Relaxed structures: B6NP5

In B6NP5, every P atom was replaced by As or Sb. Each began in the structure of B6NP5, and the atoms and the lattice relaxed within its symmetry.

B6NP5 (Pmm2), unstable to distortion according to a learned potential, relaxed in revM06 (VASP):
{"group": "Pmm2", "cell": {"a": 3.092, "b": 9.303, "c": 4.357}, "sites": [["B", "1a", 0, 0, 0.99], ["B", "1d", 0.5, 0.5, 0.56], ["B", "2g", 0, 0.3613, 0.9814], ["B", "2h", 0.5, 0.1709, 0.4871], ["N", "1b", 0, 0.5, 0.7679], ["P", "1c", 0.5, 0, 0.2444], ["P", "2g", 0, 0.1763, 0.7458], ["P", "2h", 0.5, 0.346, 0.2545]]}

B6NAs5 (Pmm2), unstable to distortion according to a learned potential, relaxed in PBEsol (VASP):
{"group": "Pmm2", "cell": {"a": 3.271, "b": 9.81, "c": 4.574}, "sites": [["As", "1c", 0.5, 0, 0.2431], ["As", "2g", 0, 0.1792, 0.7452], ["As", "2h", 0.5, 0.3489, 0.2542], ["B", "1a", 0, 0, 0.9868], ["B", "1d", 0.5, 0.5, 0.5717], ["B", "2g", 0, 0.3683, 0.9771], ["B", "2h", 0.5, 0.1722, 0.4842], ["N", "1b", 0, 0.5, 0.7768]]}

B6NSb5 (Pmm2), unstable to distortion according to a learned potential, relaxed in PBEsol (VASP):
{"group": "Pmm2", "cell": {"a": 3.586, "b": 10.711, "c": 4.934}, "sites": [["B", "1a", 0, 0, 0.9798], ["B", "1d", 0.5, 0.5, 0.594], ["B", "2g", 0, 0.38, 0.9676], ["B", "2h", 0.5, 0.1738, 0.4788], ["N", "1b", 0, 0.5, 0.7917], ["Sb", "1c", 0.5, 0, 0.2411], ["Sb", "2g", 0, 0.1837, 0.745], ["Sb", "2h", 0.5, 0.3531, 0.2553]]}

B6NAs5 (Pmm2), held on the lattice of B6NP5, relaxed in r2SCAN (VASP):
{"group": "Pmm2", "cell": {"a": 3.119, "b": 9.352, "c": 4.382}, "sites": [["As", "1c", 0.5, 0, 0.2443], ["As", "2g", 0, 0.1791, 0.7476], ["As", "2h", 0.5, 0.349, 0.2545], ["B", "1a", 0, 0, 0.9857], ["B", "1d", 0.5, 0.5, 0.575], ["B", "2g", 0, 0.3666, 0.9768], ["B", "2h", 0.5, 0.1722, 0.4847], ["N", "1b", 0, 0.5, 0.7678]]}

B6NAs5 (Pmm2), held on the lattice of B6NP5, relaxed in PBEsol (VASP):
{"group": "Pmm2", "cell": {"a": 3.106, "b": 9.332, "c": 4.37}, "sites": [["As", "1c", 0.5, 0, 0.2446], ["As", "2g", 0, 0.1798, 0.7486], ["As", "2h", 0.5, 0.35, 0.2548], ["B", "1a", 0, 0, 0.984], ["B", "1d", 0.5, 0.5, 0.5799], ["B", "2g", 0, 0.3676, 0.9755], ["B", "2h", 0.5, 0.1726, 0.4837], ["N", "1b", 0, 0.5, 0.7661]]}
